Relaxed structures: TaNbSSe3

One point defect at a time was put into TaNbSSe3: Se vacancy (site 1 of 6); S-on-Ta antisite (next to 6 Se). The perfect cell has 36 atoms. Its lattice was held, and the atoms relaxed.

A neutral Se vacancy (site 1 of 6) in TaNbSSe3 (P3m1), 36-atom cell, relaxed in PBE+D3(BJ) (VASP):
{"group": "P31m", "cell": {"a": 5.88, "c": 24.373}, "sites": [["Nb", "1a", 0, 0, 0.1238], ["Nb", "2b", "1/3", "2/3", 0.1233], ["Nb", "3c", 0, 0.6665, 0.62], ["S", "1a", 0, 0, 0.8303], ["S", "2b", "1/3", "2/3", 0.7985], ["S", "3c", 0, 0.3335, 0.5584], ["Se", "2b", "1/3", "2/3", 0.9373], ["Se", "3c", 0, 0.3313, 0.6903], ["Se", "3c", 0, 0.3322, 0.0537], ["Se", "3c", 0, 0.3338, 0.1923], ["Se", "3c", 0, 0.6667, 0.4443], ["Se", "3c", 0, 0.6667, 0.3054], ["Ta", "1a", 0, 0, 0.3748], ["Ta", "2b", "1/3", "2/3", 0.3747], ["Ta", "3c", 0, 0.6217, 0.8636]]}

A neutral S-on-Ta antisite (next to 6 Se) in TaNbSSe3 (P3m1), 36-atom cell, relaxed in PBE+D3(BJ) (VASP):
{"group": "P31m", "cell": {"a": 5.88, "c": 24.373}, "sites": [["Nb", "1a", 0, 0, 0.123], ["Nb", "2b", "1/3", "2/3", 0.1225], ["Nb", "3c", 0, 0.6664, 0.6209], ["S", "1a", 0, 0, 0.411], ["S", "1a", 0, 0, 0.8032], ["S", "2b", "1/3", "2/3", 0.8032], ["S", "3c", 0, 0.3325, 0.559], ["Se", "1a", 0, 0, 0.9353], ["Se", "2b", "1/3", "2/3", 0.9353], ["Se", "3c", 0, 0.3329, 0.0536], ["Se", "3c", 0, 0.3332, 0.6909], ["Se", "3c", 0, 0.3351, 0.1921], ["Se", "3c", 0, 0.633, 0.4456], ["Se", "3c", 0, 0.6736, 0.3034], ["Ta", "2b", "1/3", "2/3", 0.3659], ["Ta", "3c", 0, 0.6666, 0.8646]]}
